Relaxed structures: Ga4BP5

In Ga4BP5, every P atom was replaced by As or Sb. Each began in the structure of Ga4BP5, and the atoms and the lattice relaxed within its symmetry.

Ga4BP5 (I-4m2), relaxed in BLYP+D3(BJ) (SIESTA):
{"group": "I-4m2", "cell": {"a": 3.726, "c": 26.926}, "sites": [["B", "2a", 0, 0, 0], ["Ga", "4e", 0, 0, 0.1975], ["Ga", "4e", 0, 0, 0.4075], ["P", "2d", 0, 0.5, 0.75], ["P", "4f", 0, 0.5, 0.1449], ["P", "4f", 0, 0.5, 0.5395]]}

Ga4BAs5 (I-4m2), relaxed in PBEsol (our DFT code):
{"group": "I-4m2", "cell": {"a": 3.856, "c": 27.777}, "sites": [["As", "2d", 0, 0.5, 0.75], ["As", "4f", 0, 0.5, 0.1449], ["As", "4f", 0, 0.5, 0.5396], ["B", "2a", 0, 0, 0], ["Ga", "4e", 0, 0, 0.1975], ["Ga", "4e", 0, 0, 0.4074]]}

Ga4BAs5 (I-4m2), relaxed in BLYP+D3(BJ) (SIESTA):
{"group": "I-4m2", "cell": {"a": 3.896, "c": 28.059}, "sites": [["As", "2d", 0, 0.5, 0.75], ["As", "4f", 0, 0.5, 0.1452], ["As", "4f", 0, 0.5, 0.5402], ["B", "2a", 0, 0, 0], ["Ga", "4e", 0, 0, 0.1976], ["Ga", "4e", 0, 0, 0.407]]}

Ga4BSb5 (I-4m2), relaxed in PBEsol (our DFT code):
{"group": "I-4m2", "cell": {"a": 4.183, "c": 29.887}, "sites": [["B", "2a", 0, 0, 0], ["Ga", "4e", 0, 0, 0.1975], ["Ga", "4e", 0, 0, 0.4072], ["Sb", "2d", 0, 0.5, 0.75], ["Sb", "4f", 0, 0.5, 0.1451], ["Sb", "4f", 0, 0.5, 0.5401]]}

Ga4BSb5 (I-4m2), relaxed in BLYP+D3(BJ) (SIESTA):
{"group": "I-4m2", "cell": {"a": 4.219, "c": 30.198}, "sites": [["B", "2a", 0, 0, 0], ["Ga", "4e", 0, 0, 0.1976], ["Ga", "4e", 0, 0, 0.4069], ["Sb", "2d", 0, 0.5, 0.75], ["Sb", "4f", 0, 0.5, 0.1453], ["Sb", "4f", 0, 0.5, 0.5406]]}

Ga4BAs5 (I-4m2), held on the lattice of Ga4BP5, relaxed in r2SCAN (our DFT code):
{"group": "I-4m2", "cell": {"a": 3.706, "c": 26.778}, "sites": [["As", "2d", 0, 0.5, 0.75], ["As", "4f", 0, 0.5, 0.145], ["As", "4f", 0, 0.5, 0.5396], ["B", "2a", 0, 0, 0], ["Ga", "4e", 0, 0, 0.1975], ["Ga", "4e", 0, 0, 0.4074]]}

Ga4BAs5 (I-4m2), held on the lattice of Ga4BP5, relaxed in PBEsol (our DFT code):
{"group": "I-4m2", "cell": {"a": 3.692, "c": 26.709}, "sites": [["As", "2d", 0, 0.5, 0.75], ["As", "4f", 0, 0.5, 0.1447], ["As", "4f", 0, 0.5, 0.5389], ["B", "2a", 0, 0, 0], ["Ga", "4e", 0, 0, 0.1973], ["Ga", "4e", 0, 0, 0.4078]]}

Ga4BAs5 (I-4m2), held on the lattice of Ga4BP5, relaxed in BLYP+D3(BJ) (SIESTA):
{"group": "I-4m2", "cell": {"a": 3.726, "c": 26.927}, "sites": [["As", "2d", 0, 0.5, 0.75], ["As", "4f", 0, 0.5, 0.1449], ["As", "4f", 0, 0.5, 0.5394], ["B", "2a", 0, 0, 0], ["Ga", "4e", 0, 0, 0.1975], ["Ga", "4e", 0, 0, 0.4075]]}
